Relaxed structures: Zr5Co

Shear strain was applied to Zr5Co between [100] and [001]. The strain is the decrease of the right angle between them, in hundredths of a radian. Only the atoms relaxed in the strained cells.

Zr5Co (P4/mmm), relaxed in HSEsol (our DFT code):
{"group": "P4/mmm", "cell": {"a": 3.185, "c": 11.86}, "sites": [["Co", "1d", 0.5, 0.5, 0.5], ["Zr", "1a", 0, 0, 0], ["Zr", "2g", 0, 0, 0.3693], ["Zr", "2h", 0.5, 0.5, 0.1888]]}

Zr5Co (P4/mmm), relaxed in WC (SIESTA):
{"group": "P4/mmm", "cell": {"a": 3.197, "c": 11.763}, "sites": [["Co", "1d", 0.5, 0.5, 0.5], ["Zr", "1a", 0, 0, 0], ["Zr", "2g", 0, 0, 0.3695], ["Zr", "2h", 0.5, 0.5, 0.1879]]}

Zr5Co (P4/mmm), +1.5% shear strain between [100] and [001], relaxed in r2SCAN (our DFT code):
{"group": "P2/m", "cell": {"a": 3.223, "b": 3.223, "c": 11.952, "beta": 90.86}, "sites": [["Co", "1h", 0.5, 0.5, 0.5], ["Zr", "1a", 0, 0, 0], ["Zr", "2m", 0.0063, 0, 0.3705], ["Zr", "2n", 0.4998, 0.5, 0.8108]]}

Zr5Co (P4/mmm), +1.5% shear strain between [100] and [001], relaxed in PBEsol (our DFT code):
{"group": "P2/m", "cell": {"a": 3.189, "b": 3.189, "c": 11.726, "beta": 90.86}, "sites": [["Co", "1h", 0.5, 0.5, 0.5], ["Zr", "1a", 0, 0, 0], ["Zr", "2m", 0.0056, 0, 0.3696], ["Zr", "2n", 0.4996, 0.5, 0.8122]]}

Zr5Co (P4/mmm), +1.5% shear strain between [100] and [001], relaxed in r2SCAN+rVV10 (our DFT code):
{"group": "P2/m", "cell": {"a": 3.213, "b": 3.213, "c": 11.9, "beta": 90.86}, "sites": [["Co", "1h", 0.5, 0.5, 0.5], ["Zr", "1a", 0, 0, 0], ["Zr", "2m", 0.0061, 0, 0.3703], ["Zr", "2n", 0.4997, 0.5, 0.811]]}

Zr5Co (P4/mmm), +1.5% shear strain between [100] and [001], relaxed in HSE06 (our DFT code):
{"group": "P2/m", "cell": {"a": 3.213, "b": 3.212, "c": 12.0, "beta": 90.86}, "sites": [["Co", "1h", 0.5, 0.5, 0.5], ["Zr", "1a", 0, 0, 0], ["Zr", "2m", 0.0058, 0, 0.369], ["Zr", "2n", 0.4994, 0.5, 0.1893]]}

Zr5Co (P4/mmm), +1.5% shear strain between [100] and [001], relaxed in WC (SIESTA):
{"group": "P2/m", "cell": {"a": 3.198, "b": 3.198, "c": 11.764, "beta": 90.86}, "sites": [["Co", "1h", 0.5, 0.5, 0.5], ["Zr", "1a", 0, 0, 0], ["Zr", "2m", 0.0053, 0, 0.3696], ["Zr", "2n", 0.4997, 0.5, 0.8121]]}

Zr5Co (P4/mmm), +3% shear strain between [100] and [001], relaxed in r2SCAN (our DFT code):
{"group": "P2/m", "cell": {"a": 3.223, "b": 3.223, "c": 11.953, "beta": 91.72}, "sites": [["Co", "1h", 0.5, 0.5, 0.5], ["Zr", "1a", 0, 0, 0], ["Zr", "2m", 0.0124, 0, 0.3706], ["Zr", "2n", 0.4995, 0.5, 0.8108]]}

Zr5Co (P4/mmm), +3% shear strain between [100] and [001], relaxed in PBEsol (our DFT code):
{"group": "P2/m", "cell": {"a": 3.19, "b": 3.189, "c": 11.727, "beta": 91.72}, "sites": [["Co", "1h", 0.5, 0.5, 0.5], ["Zr", "1a", 0, 0, 0], ["Zr", "2m", 0.0108, 0, 0.3696], ["Zr", "2n", 0.4994, 0.5, 0.8122]]}

Zr5Co (P4/mmm), +3% shear strain between [100] and [001], relaxed in r2SCAN+rVV10 (our DFT code):
{"group": "P2/m", "cell": {"a": 3.214, "b": 3.213, "c": 11.901, "beta": 91.72}, "sites": [["Co", "1h", 0.5, 0.5, 0.5], ["Zr", "1a", 0, 0, 0], ["Zr", "2m", 0.012, 0, 0.3704], ["Zr", "2n", 0.4995, 0.5, 0.811]]}

Zr5Co (P4/mmm), +3% shear strain between [100] and [001], relaxed in HSE06 (our DFT code):
{"group": "P2/m", "cell": {"a": 3.213, "b": 3.212, "c": 12.001, "beta": 91.72}, "sites": [["Co", "1h", 0.5, 0.5, 0.5], ["Zr", "1a", 0, 0, 0], ["Zr", "2m", 0.0109, 0, 0.3691], ["Zr", "2n", 0.4984, 0.5, 0.1893]]}

Zr5Co (P4/mmm), +3% shear strain between [100] and [001], relaxed in WC (SIESTA):
{"group": "P2/m", "cell": {"a": 3.198, "b": 3.198, "c": 11.765, "beta": 91.72}, "sites": [["Co", "1h", 0.5, 0.5, 0.5], ["Zr", "1a", 0, 0, 0], ["Zr", "2m", 0.0111, 0, 0.3696], ["Zr", "2n", 0.4989, 0.5, 0.8121]]}

Zr5Co (P4/mmm), +4.5% shear strain between [100] and [001], relaxed in r2SCAN (our DFT code):
{"group": "P2/m", "cell": {"a": 3.223, "b": 3.223, "c": 11.955, "beta": 92.58}, "sites": [["Co", "1h", 0.5, 0.5, 0.5], ["Zr", "1a", 0, 0, 0], ["Zr", "2m", 0.0181, 0, 0.3707], ["Zr", "2n", 0.4994, 0.5, 0.8107]]}

Zr5Co (P4/mmm), +4.5% shear strain between [100] and [001], relaxed in PBEsol (our DFT code):
{"group": "P2/m", "cell": {"a": 3.19, "b": 3.189, "c": 11.729, "beta": 92.58}, "sites": [["Co", "1h", 0.5, 0.5, 0.5], ["Zr", "1a", 0, 0, 0], ["Zr", "2m", 0.0156, 0, 0.3697], ["Zr", "2n", 0.4991, 0.5, 0.8122]]}

Zr5Co (P4/mmm), +4.5% shear strain between [100] and [001], relaxed in r2SCAN+rVV10 (our DFT code):
{"group": "P2/m", "cell": {"a": 3.214, "b": 3.213, "c": 11.903, "beta": 92.58}, "sites": [["Co", "1h", 0.5, 0.5, 0.5], ["Zr", "1a", 0, 0, 0], ["Zr", "2m", 0.0176, 0, 0.3705], ["Zr", "2n", 0.4994, 0.5, 0.811]]}

Zr5Co (P4/mmm), +4.5% shear strain between [100] and [001], relaxed in HSE06 (our DFT code):
{"group": "P2/m", "cell": {"a": 3.213, "b": 3.212, "c": 12.003, "beta": 92.58}, "sites": [["Co", "1h", 0.5, 0.5, 0.5], ["Zr", "1a", 0, 0, 0], ["Zr", "2m", 0.0153, 0, 0.3693], ["Zr", "2n", 0.4967, 0.5, 0.1895]]}

Zr5Co (P4/mmm), +4.5% shear strain between [100] and [001], relaxed in HSEsol (our DFT code):
{"group": "P2/m", "cell": {"a": 3.186, "b": 3.185, "c": 11.862, "beta": 92.58}, "sites": [["Co", "1h", 0.5, 0.5, 0.5], ["Zr", "1a", 0, 0, 0], ["Zr", "2m", 0.0168, 0, 0.3696], ["Zr", "2n", 0.4978, 0.5, 0.1891]]}

Zr5Co (P4/mmm), +4.5% shear strain between [100] and [001], relaxed in WC (SIESTA):
{"group": "P2/m", "cell": {"a": 3.198, "b": 3.198, "c": 11.766, "beta": 92.58}, "sites": [["Co", "1h", 0.5, 0.5, 0.5], ["Zr", "1a", 0, 0, 0], ["Zr", "2m", 0.0152, 0, 0.3697], ["Zr", "2n", 0.4993, 0.5, 0.8122]]}
